Relaxed structures: Cd2STe

In strained Cd2STe, one Cd atom in 18 (next to 3 S and 1 Te) was replaced by Mn or In. All runs used one cell of 36 atoms, in which the atoms and the lattice normal to the strained plane relaxed.

Cd2STe (P3m1), under +3% of biaxial strain in the (0001) plane (on the ordered crystal's own axes), relaxed in PBEsol (our DFT code):
{"group": "P3m1", "cell": {"a": 4.477, "c": 6.958}, "sites": [["Cd", "1a", 0, 0, 0.5299], ["Cd", "1c", "2/3", "1/3", 0.9774], ["S", "1c", "2/3", "1/3", 0.6143], ["Te", "1a", 0, 0, 0.1244]]}

Cd2STe (P3m1), under +3% of biaxial strain in the (0001) plane (on the ordered crystal's own axes), relaxed in rev-vdW-DF2 (CP2K):
{"group": "P3m1", "cell": {"a": 4.477, "c": 7.248}, "sites": [["Cd", "1a", 0, 0, 0.5267], ["Cd", "1c", "2/3", "1/3", 0.9724], ["S", "1c", "2/3", "1/3", 0.618], ["Te", "1a", 0, 0, 0.129]]}

Mn substituting for Cd (next to 3 S and 1 Te) in Cd2STe (P3m1), under +3% of biaxial strain in the (0001) plane (on the ordered crystal's own axes), 1 in 18, spin-polarized, relaxed in PBEsol (our DFT code):
{"group": "R3m", "cell": {"a": 13.43, "c": 20.744}, "sites": [["Cd", "3a", 0, 0, 0.1775], ["Cd", "3a", 0, 0, 0.5101], ["Cd", "9b", 0.2178, 0.1089, 0.6599], ["Cd", "9b", 0.2209, 0.1104, 0.9911], ["Cd", "9b", 0.2221, 0.4441, 0.9929], ["Cd", "18c", 0.0002, 0.3317, 0.8432], ["Mn", "3a", 0, 0, 0.8484], ["S", "9b", 0.212, 0.106, 0.8692], ["S", "9b", 0.2219, 0.1109, 0.5381], ["S", "9b", 0.222, 0.4441, 0.8712], ["Te", "3a", 0, 0, 0.0418], ["Te", "3a", 0, 0, 0.3744], ["Te", "3a", 0, 0, 0.7158], ["Te", "18c", 0.0005, 0.3343, 0.3739]]}

In substituting for Cd (next to 3 S and 1 Te) in Cd2STe (P3m1), under +3% of biaxial strain in the (0001) plane (on the ordered crystal's own axes), 1 in 18, relaxed in PBEsol (our DFT code):
{"group": "R3m", "cell": {"a": 13.43, "c": 20.913}, "sites": [["Cd", "3a", 0, 0, 0.1752], ["Cd", "3a", 0, 0, 0.5108], ["Cd", "9b", 0.221, 0.1105, 0.3249], ["Cd", "9b", 0.2211, 0.4421, 0.3267], ["Cd", "9b", 0.2216, 0.4433, 0.6588], ["Cd", "18c", 0.0006, 0.3368, 0.8434], ["In", "3a", 0, 0, 0.8461], ["S", "9b", 0.2195, 0.439, 0.5376], ["S", "9b", 0.2212, 0.1106, 0.2041], ["S", "9b", 0.2216, 0.1108, 0.5393], ["Te", "3a", 0, 0, 0.0396], ["Te", "3a", 0, 0, 0.3755], ["Te", "3a", 0, 0, 0.7076], ["Te", "18c", 0.0001, 0.3344, 0.7081]]}

In substituting for Cd (next to 3 S and 1 Te) in Cd2STe (P3m1), under +3% of biaxial strain in the (0001) plane (on the ordered crystal's own axes), 1 in 18, relaxed in rev-vdW-DF2 (CP2K):
{"group": "R3m", "cell": {"a": 13.43, "c": 21.765}, "sites": [["Cd", "3a", 0, 0, 0.1748], ["Cd", "3a", 0, 0, 0.5086], ["Cd", "9b", 0.2211, 0.4423, 0.3247], ["Cd", "9b", 0.2218, 0.1109, 0.3238], ["Cd", "9b", 0.2219, 0.4438, 0.6579], ["Cd", "18c", 0.0005, 0.3361, 0.842], ["In", "3a", 0, 0, 0.8438], ["S", "9b", 0.2204, 0.4408, 0.5391], ["S", "9b", 0.2215, 0.1107, 0.54], ["S", "9b", 0.2216, 0.1108, 0.2057], ["Te", "3a", 0, 0, 0.0422], ["Te", "3a", 0, 0, 0.3762], ["Te", "3a", 0, 0, 0.7089], ["Te", "18c", 0.0001, 0.3339, 0.7097]]}
